Relaxed structures: Nb2Fe

Superlattices of Nb2Fe and Nb2Cu were built with (001) interfaces. Each has n planes of Fe and then n of Cu, and n was varied. Each stands free: its atoms and lattice relaxed, so the two kinds of layer share one in-plane lattice. The two pure crystals are given unstrained, in the same structure.

Nb2Fe (I4/mcm), relaxed in r2SCAN (VASP):
{"group": "I4/mcm", "cell": {"a": 5.995, "c": 5.184}, "sites": [["Fe", "4a", 0, 0, 0.25], ["Nb", "8h", 0.1643, 0.3357, 0.5]]}

Nb2Fe (I4/mcm), relaxed in PBEsol (VASP):
{"group": "I4/mcm", "cell": {"a": 5.974, "c": 5.1}, "sites": [["Fe", "4a", 0, 0, 0.25], ["Nb", "8h", 0.1632, 0.3368, 0.5]]}

Nb4FeCu (P4/nbm), 1 + 1 superlattice, relaxed in PBEsol (VASP):
{"group": "P4/nbm", "origin": 2, "cell": {"a": 6.121, "c": 4.925}, "sites": [["Cu", "2a", 0.25, 0.25, 0], ["Fe", "2b", 0.25, 0.25, 0.5], ["Nb", "8m", 0.0916, 0.5916, 0.2541]]}

Nb4FeCu (P4/mbm), 2 + 2 superlattice, relaxed in PBEsol (VASP):
{"group": "P4/mbm", "cell": {"a": 6.111, "c": 9.881}, "sites": [["Cu", "4e", 0, 0, 0.1252], ["Fe", "4e", 0, 0, 0.3747], ["Nb", "4g", 0.1518, 0.3482, 0], ["Nb", "4h", 0.1606, 0.3394, 0.5], ["Nb", "8k", 0.159, 0.659, 0.2525]]}

Nb2Cu (I4/mcm), relaxed in r2SCAN (VASP):
{"group": "I4/mcm", "cell": {"a": 6.302, "c": 4.836}, "sites": [["Cu", "4a", 0, 0, 0.25], ["Nb", "8h", 0.1549, 0.3451, 0]]}

Nb2Cu (I4/mcm), relaxed in PBEsol (VASP):
{"group": "I4/mcm", "cell": {"a": 6.252, "c": 4.804}, "sites": [["Cu", "4a", 0, 0, 0.25], ["Nb", "8h", 0.1549, 0.3451, 0]]}
